Relaxed structures: BaSrAl4

In BaSrAl4, every Al atom was replaced by Mg, Si or Zn. Each began in the structure of BaSrAl4, and the atoms and the lattice relaxed within its symmetry.

BaSrAl4 (Imm2), relaxed in PBEsol:
{"group": "Imm2", "cell": {"a": 4.838, "b": 8.085, "c": 7.763}, "sites": [["Al", "4d", 0, 0.1771, 0.4046], ["Al", "4d", 0, 0.325, 0.7244], ["Ba", "2a", 0, 0, 0.9992], ["Sr", "2b", 0, 0.5, 0.1142]]}

BaSrAl4 (Imm2), relaxed in r2SCAN+D3(BJ)+SOC:
{"group": "Imm2", "cell": {"a": 4.855, "b": 8.152, "c": 7.803}, "sites": [["Al", "4d", 0, 0.1758, 0.4056], ["Al", "4d", 0, 0.3263, 0.7241], ["Ba", "2a", 0, 0, 0.9975], ["Sr", "2b", 0, 0.5, 0.1146]]}

BaSrMg4 (Imm2), relaxed in PBEsol:
{"group": "Imm2", "cell": {"a": 5.419, "b": 8.471, "c": 8.691}, "sites": [["Ba", "2a", 0, 0, 0.0047], ["Mg", "4d", 0, 0.1846, 0.3991], ["Mg", "4d", 0, 0.3169, 0.7274], ["Sr", "2b", 0, 0.5, 0.1139]]}

BaSrMg4 (Imm2), relaxed in r2SCAN+D3(BJ)+SOC:
{"group": "Imm2", "cell": {"a": 5.442, "b": 8.662, "c": 8.6}, "sites": [["Ba", "2a", 0, 0, 0.9988], ["Mg", "4d", 0, 0.1798, 0.4008], ["Mg", "4d", 0, 0.3216, 0.7267], ["Sr", "2b", 0, 0.5, 0.1177]]}

BaSrSi4 (Immm), relaxed in PBEsol:
{"group": "Immm", "cell": {"a": 3.986, "b": 7.347, "c": 9.6}, "sites": [["Ba", "2d", 0, 0.5, 0], ["Si", "8l", 0, 0.1633, 0.2399], ["Sr", "2b", 0, 0.5, 0.5]]}

BaSrSi4 (Immm), relaxed in r2SCAN+D3(BJ)+SOC:
{"group": "Immm", "cell": {"a": 3.973, "b": 7.383, "c": 9.757}, "sites": [["Ba", "2d", 0, 0.5, 0], ["Si", "8l", 0, 0.1631, 0.239], ["Sr", "2b", 0, 0.5, 0.5]]}

BaSrZn4 (Imm2), relaxed in PBEsol:
{"group": "Imm2", "cell": {"a": 4.804, "b": 7.773, "c": 7.584}, "sites": [["Ba", "2a", 0, 0, 0.0005], ["Sr", "2b", 0, 0.5, 0.1155], ["Zn", "4d", 0, 0.1745, 0.4026], ["Zn", "4d", 0, 0.3239, 0.7251]]}

BaSrZn4 (Imm2), relaxed in r2SCAN+D3(BJ)+SOC:
{"group": "Imm2", "cell": {"a": 4.865, "b": 7.841, "c": 7.534}, "sites": [["Ba", "2a", 0, 0, 0.9979], ["Sr", "2b", 0, 0.5, 0.1173], ["Zn", "4d", 0, 0.172, 0.4052], ["Zn", "4d", 0, 0.3257, 0.7229]]}

BaSrMg4 (Imm2), held on the lattice of BaSrAl4, relaxed in r2SCAN:
{"group": "Imm2", "cell": {"a": 4.886, "b": 8.191, "c": 7.876}, "sites": [["Ba", "2a", 0, 0, 0.9835], ["Mg", "4d", 0, 0.1739, 0.4034], ["Mg", "4d", 0, 0.3259, 0.7238], ["Sr", "2b", 0, 0.5, 0.1336]]}

BaSrMg4 (Imm2), held on the lattice of BaSrAl4, relaxed in PBEsol:
{"group": "Imm2", "cell": {"a": 4.838, "b": 8.085, "c": 7.763}, "sites": [["Ba", "2a", 0, 0, 0.9858], ["Mg", "4d", 0, 0.1756, 0.4024], ["Mg", "4d", 0, 0.3244, 0.7242], ["Sr", "2b", 0, 0.5, 0.1324]]}

BaSrMg4 (Imm2), held on the lattice of BaSrAl4, relaxed in r2SCAN+D3(BJ)+SOC:
{"group": "Imm2", "cell": {"a": 4.856, "b": 8.152, "c": 7.802}, "sites": [["Ba", "2a", 0, 0, 0.982], ["Mg", "4d", 0, 0.1733, 0.4036], ["Mg", "4d", 0, 0.3264, 0.7235], ["Sr", "2b", 0, 0.5, 0.1352]]}
